Computed properties of HfTaNb2O8 (C2/m)

The starting structure is that of NbO2 (P4_2/mnm), with 1/4 of the Nb replaced by Hf and 1/4 of the Nb replaced by Ta in one ordered arrangement.

r2SCAN: meta-GGA DFT (VASP), gave the structure
PET-OMat-S: machine-learned potential, relaxed for itself

Computing times, on virtual CPUs of a shared Intel Xeon server
Method | k-points | One run
r2SCAN (VASP) | 6×6×6 | not given
r2SCAN (GPAW) | 6×6×6 | 5.8 min on 8 CPUs
MS-PBEl (VASP) | 6×6×6 | not given
PET-OMat-S | n/a | under 1 s on 1 CPU
PBEsol+DMFT (w2dynamics) | 8×6×6 | not given
One run is the wall time to compute the 12-atom cell from scratch, at fixed geometry with those k-points, plus any analysis of its bands, orbitals and charges, which differs between methods. DMFT's k-points and times are for primitive cells, which can have fewer atoms, and one run covers its bands and all the iterations of its loop.

A machine-learned potential finds that this structure, once disturbed, distorts and gains at least 37 meV per atom. The density of states is a broadened average over interpolated bands, and can be 20% or more from the value at the Fermi level itself.

Property | r2SCAN | PET-OMat-S
Formation energy (eV/atom) | −3.036 | n/a
Volume per atom (Å³) | 12.01 | 12.45
Bulk modulus (GPa) | n/a | 206
Density of states within 0.4 eV of E_F (states/eV per atom) | 0.50 | n/a

It has no band gap in r2SCAN, and the states at the Fermi level are mainly Nb d and Ta d. Dynamical mean-field theory (PBEsol+DMFT in w2dynamics; U = 3.1 eV and J = 0.48 eV on Nb d; a static U of 8 eV on O p) describes the paramagnet at 600 K. Such results depend on U and J, and some true Mott insulators stay metals. The paramagnet is a Fermi liquid. It has a mass enhancement of 1.3 and no large unscreened d moment.

At 0 K, PET-OMat-S finds it unstable, with imaginary vibration at the zone centre (down to 213i cm⁻¹).

Monoclinic, C2/m (No. 12), with a = 9.763 Å, b = 6.092 Å, c = 4.849 Å, β = 90.8°
O 4i (0.353, 0, 0.287), 8j (0.098, 0.259, 0.202), 4i (0.148, 0, 0.704)
Nb 4f (1/4, 1/4, 1/2)
Hf 2a (0, 0, 0)
Ta 2b (0, 1/2, 0)